Relaxed structures: Ru2GaP

A uniaxial stress strained Ru2GaP along [001]. Positive strain is tensile. Indices refer to the conventional cell of the ordered crystal (P21). The atoms and the rest of the lattice relaxed, so that the only stress is the imposed one.

Ru2GaP (P21), -1% uniaxial strain along [001], relaxed in PBEsol (VASP):
{"group": "P2_1", "cell": {"a": 4.735, "b": 4.779, "c": 4.756, "beta": 94.24}, "sites": [["Ga", "2a", 0.4191, 0.8441, 0.8387], ["P", "2a", 0.0917, 0.6724, 0.3265], ["Ru", "2a", 0.1091, 0.1148, 0.1238], ["Ru", "2a", 0.3549, 0.3686, 0.622]]}

Ru2GaP (P21), -2% uniaxial strain along [001], relaxed in PBEsol (VASP):
{"group": "P2_1", "cell": {"a": 4.708, "b": 4.792, "c": 4.757, "beta": 94.09}, "sites": [["Ga", "2a", 0.1601, 0.6559, 0.5797], ["P", "2a", 0.3287, 0.3276, 0.0901], ["Ru", "2a", 0.1253, 0.8861, 0.1085], ["Ru", "2a", 0.3774, 0.1304, 0.6447]]}

Ru2GaP (P21), -3% uniaxial strain along [001], relaxed in PBEsol (VASP):
{"group": "P2_1", "cell": {"a": 4.66, "b": 4.804, "c": 4.782, "beta": 93.94}, "sites": [["Ga", "2a", 0.1589, 0.6558, 0.5786], ["P", "2a", 0.331, 0.3277, 0.0882], ["Ru", "2a", 0.1269, 0.8871, 0.1079], ["Ru", "2a", 0.3768, 0.1294, 0.6443]]}

Ru2GaP (P21), -3% uniaxial strain along [001], other dimensions held, relaxed in PBEsol (VASP):
{"group": "P2_1", "cell": {"a": 4.66, "b": 4.766, "c": 4.714, "beta": 94.24}, "sites": [["Ga", "2a", 0.1596, 0.6553, 0.5807], ["P", "2a", 0.331, 0.3278, 0.0916], ["Ru", "2a", 0.1272, 0.8847, 0.1066], ["Ru", "2a", 0.3756, 0.1323, 0.6414]]}
